RbCdP (P63/mmc)

This crystal was built from KCdP (P63/mmc) by replacing K by Rb.

How was it computed?
HSE06: hybrid DFT (VASP), gave the structure
r2SCAN: meta-GGA DFT (VASP), relaxed for itself
PET-OMat-S: machine-learned potential, relaxed for itself

Computing times, on virtual CPUs of a shared Intel Xeon server
Method | k-points | One run
HSE06 (VASP) | 4×4×2 | not given
r2SCAN (VASP) | 7×7×3 | not given
TPSS (Quantum ESPRESSO) | 7×7×3 | 5.5 min on 2 CPUs
B3LYP (Quantum ESPRESSO) | 4×4×2 | 4.8 min on 16 CPUs
PET-OMat-S | n/a | under 1 s on 1 CPU
One run is the wall time to compute the 6-atom cell from scratch, at fixed geometry with those k-points, plus any analysis of its bands, orbitals and charges, which differs between methods. Semilocal runs correct the energies, forces and stresses of HSE06 (VASP) for a coarse k-mesh, and a single run's time leaves them out.

The formation energy's elemental references include orthorhombic P. The HSE06 k-mesh is coarse, which can put its gap about 0.05 eV off.

Where are the atoms?
The crystal is hexagonal (P63/mmc). Its primitive cell in fractional coordinates:
a, b, c = 4.423, 4.423, 10.783 Å; α, β, γ = 90°, 90°, 120°
P 0.3333 0.6667 0.75
P 0.6667 0.3333 0.25
Rb 0 0 0
Rb 0 0 0.5
Cd 0.3333 0.6667 0.25
Cd 0.6667 0.3333 0.75

What does the calculation predict?
Property | Method and value
Band gap (eV) | HSE06 gives 0.93, r2SCAN gives 0.63
Formation energy (eV/atom) | HSE06 gives −0.373, r2SCAN gives −0.454, PET-OMat-S gives −0.330
Volume per atom (Å³) | HSE06 gives 30.45, r2SCAN gives 30.11, PET-OMat-S gives 31.19
Bulk modulus (GPa) | PET-OMat-S gives 27
Harmonic-mean electron mass (m_e) | r2SCAN gives 0.075
Harmonic-mean hole mass (m_e) | r2SCAN gives 0.13

In HSE06 the gap is direct; the valence edge is mainly P p; the conduction edge is mainly P s and Cd s. All-electron PBEsol in the program FLEUR disagrees on the band gap, giving 0.14 eV. PBEsol in the program Quantum ESPRESSO disagrees on the band gap, giving 0.24 eV.

What is known of its stability?
At 0 K, HSE06 finds no imaginary vibration at the zone centre.